Relaxed structures: BaCa2As2

In BaCa2As2, every As atom was replaced by P, Sb or Bi. Each began in the structure of BaCa2As2, and the atoms and the lattice relaxed within its symmetry.

BaCa2As2 (Cmc21), relaxed in PBEsol (VASP):
{"group": "Cmc2_1", "cell": {"a": 4.634, "b": 18.506, "c": 7.068}, "sites": [["As", "4a", 0, 0.0557, 0.5465], ["As", "4a", 0, 0.3273, 0.5582], ["Ba", "4a", 0, 0.3049, 0.0452], ["Ca", "4a", 0, 0.0987, 0.9478], ["Ca", "4a", 0, 0.4733, 0.7683]]}

BaCa2Sb2 (Cmc21), held on the lattice of BaCa2As2, relaxed in PBEsol (VASP):
{"group": "Cmc2_1", "cell": {"a": 4.634, "b": 18.506, "c": 7.068}, "sites": [["Ba", "4a", 0, 0.3067, 0.0554], ["Ca", "4a", 0, 0.0991, 0.9514], ["Ca", "4a", 0, 0.4781, 0.7584], ["Sb", "4a", 0, 0.0607, 0.5313], ["Sb", "4a", 0, 0.322, 0.5695]]}
